Relaxed structures: BiVS4

A uniaxial stress strained BiVS4 along [010]. Positive strain is tensile. Indices refer to the conventional cell of the ordered crystal (P2/m). The atoms and the rest of the lattice relaxed, so that the only stress is the imposed one.

BiVS4 (P2/m), -1.5% uniaxial strain along [010], relaxed in PBE+D3(BJ) (VASP):
{"group": "P2/m", "cell": {"a": 5.285, "b": 3.453, "c": 6.6, "beta": 93.85}, "sites": [["Bi", "1f", 0, 0.5, 0.5], ["S", "2m", 0.2801, 0, 0.2887], ["S", "2n", 0.2569, 0.5, 0.8709], ["V", "1a", 0, 0, 0]]}

BiVS4 (P2/m), -0.75% uniaxial strain along [010], relaxed in PBE+D3(BJ) (VASP):
{"group": "P2/m", "cell": {"a": 5.275, "b": 3.48, "c": 6.589, "beta": 93.66}, "sites": [["Bi", "1f", 0, 0.5, 0.5], ["S", "2m", 0.2796, 0, 0.2889], ["S", "2n", 0.2567, 0.5, 0.8711], ["V", "1a", 0, 0, 0]]}

BiVS4 (P2/m), +0.75% uniaxial strain along [010], spin-polarized, relaxed in PBE+D3(BJ) (VASP):
{"group": "P2/m", "cell": {"a": 5.255, "b": 3.532, "c": 6.569, "beta": 93.3}, "sites": [["Bi", "1f", 0, 0.5, 0.5], ["S", "2m", 0.2786, 0, 0.2893], ["S", "2n", 0.2561, 0.5, 0.8716], ["V", "1a", 0, 0, 0]]}

BiVS4 (P2/m), +1.5% uniaxial strain along [010], spin-polarized, relaxed in PBE+D3(BJ) (VASP):
{"group": "P2/m", "cell": {"a": 5.245, "b": 3.559, "c": 6.559, "beta": 93.11}, "sites": [["Bi", "1f", 0, 0.5, 0.5], ["S", "2m", 0.2782, 0, 0.2894], ["S", "2n", 0.2559, 0.5, 0.8717], ["V", "1a", 0, 0, 0]]}

BiVS4 (P2/m), +1.5% uniaxial strain along [010], other dimensions held, spin-polarized, relaxed in PBE+D3(BJ) (VASP):
{"group": "P2/m", "cell": {"a": 5.266, "b": 3.559, "c": 6.578, "beta": 93.48}, "sites": [["Bi", "1f", 0, 0.5, 0.5], ["S", "2m", 0.277, 0, 0.2903], ["S", "2n", 0.2548, 0.5, 0.8728], ["V", "1a", 0, 0, 0]]}
